Ag2HfSe3 (Imm2)

This crystal was derived from Ag2SnSe3 (Imm2) by replacing Sn by Hf.

Structure relaxed by r2SCAN in our DFT code. Also run on that structure: the hybrid HSE06 (VASP). Relaxed separately: PBEsol (our DFT code) and the machine-learned potential MACE-MPA-0.

Computing times, on virtual CPUs of a shared AMD EPYC server
Method | k-points | One run
r2SCAN (our DFT code) | 8×8×8 | 3.1 min on 1 CPU
r2SCAN (VASP) | 8×8×8 | not given
PBEsol (our DFT code) | 8×8×8 | 1.7 min on 1 CPU
TPSS (VASP) | 8×8×8 | not given
MS-B86bl (VASP) | 8×8×8 | not given
HSE06 (VASP) | 8×8×8 | not given
MACE-MPA-0 | n/a | under 1 s on 1 CPU
One run is the wall time to compute the 6-atom cell from scratch, at fixed geometry with those k-points, plus any analysis of its bands, orbitals and charges, which differs between methods. HSE06 (VASP) takes its exact exchange from every second k-point along each axis.

data_Ag2HfSe3
_symmetry_space_group_name_H-M 'Imm2'
_symmetry_Int_Tables_number 44
_cell_length_a 4.33
_cell_length_b 12.43
_cell_length_c 6.134
_cell_angle_alpha 90
_cell_angle_beta 90
_cell_angle_gamma 90
loop_
_atom_site_label
_atom_site_fract_x
_atom_site_fract_y
_atom_site_fract_z
Se1 0 0.5 0.2852
Se2 0 0.1605 0.2552
Ag1 0 0.3318 0.9986
Hf1 0 0 0.0177

Hf has 4 Se at 2.47 to 2.59 Å; Ag has 4 Se at 2.63 to 2.73 Å.

At 0 K, r2SCAN finds no imaginary vibration at the zone centre, though MACE-MPA-0 finds a vibration that is very soft or unstable.

Property | Method and value
Band gap (eV) | r2SCAN gives 1.76, HSE06 gives 2.35, PBEsol gives 1.27
Formation energy (eV/atom) | r2SCAN gives −0.700, PBEsol gives −0.510, MACE-MPA-0 gives −0.579
Volume per atom (Å³) | r2SCAN gives 27.52, PBEsol gives 26.36, MACE-MPA-0 gives 28.63
Bulk modulus (GPa) | PBEsol gives 53, MACE-MPA-0 gives 37
Harmonic-mean electron mass (m_e) | PBEsol gives 0.266
Harmonic-mean hole mass (m_e) | r2SCAN gives 0.56
Shear modulus (GPa) | PBEsol gives 8, MACE-MPA-0 gives 8

In r2SCAN the gap is nearly direct; the valence edge is mainly Se p and Ag d; the conduction edge is mainly Hf d.